Orthorhombic Ag2CdSnSSe3 from first principles

This crystal was derived from Ag2CdSnSSe3 (Cm) by rearranging the Cd and Sn atoms into a pattern of space group Aem2.

How was it computed?
Structure relaxed by r2SCAN in the program VASP. Also run on that structure: the hybrid HSE06 (VASP). Relaxed separately: PBEsol (VASP) and the machine-learned potential PET-OMAD-S.

Computing times, on virtual CPUs of a shared AMD EPYC server
Method | k-points | One run
r2SCAN (VASP) | 5×5×4 | not given
r2SCAN (GPAW) | 5×5×4 | 41 min on 8 CPUs
PBEsol (VASP) | 5×5×4 | not given
HSE12s (VASP) | 3×3×2 | not given
HSE06 (VASP) | 3×3×2 | not given
PET-OMAD-S | n/a | under 1 s on 1 CPU
One run is the wall time to compute the 16-atom cell from scratch, at fixed geometry with those k-points, plus any analysis of its bands, orbitals and charges, which differs between methods.

The formation energy's elemental references include the S8 molecule.

Where are the atoms?
The crystal is orthorhombic, Aem2 (No. 39), with a = 8.364 Å, b = 8.499 Å, c = 12.282 Å. Its sites are S 4c (0.242, 1/4, 0.8740); Se 4c (0.246, 1/4, 0.3639), 4b (1/2, 0, 0.1241), 4a (0, 0, 0.1111); Ag 8d (0.747, 0.015, 0.2507); Cd 4c (0.495, 1/4, 0.0032); Sn 4c (0.001, 1/4, 0.9820). Cd has 1 S at 2.65 and 3 Se at 2.59 to 2.76 Å; Ag has 1 S at 2.51 and 3 Se at 2.59 to 2.73 Å; Sn has 1 S at 2.41 and 3 Se at 2.53 to 2.65 Å.

What does the calculation predict?
Property | r2SCAN | HSE06 | PBEsol | PET-OMAD-S
Band gap (eV) | 0.00 | 0.26 | 0.00 | n/a
Formation energy (eV/atom) | −0.379 | n/a | −0.267 | −0.270
Volume per atom (Å³) | 27.28 | n/a | 26.44 | 26.40
Bulk modulus (GPa) | n/a | n/a | n/a | 51

It has no band gap in r2SCAN.

What is known of its stability?
At 0 K, PET-OMAD-S finds no imaginary vibration at the zone centre. In r2SCAN another ordering, of space group Cm, lies 42 meV/atom lower.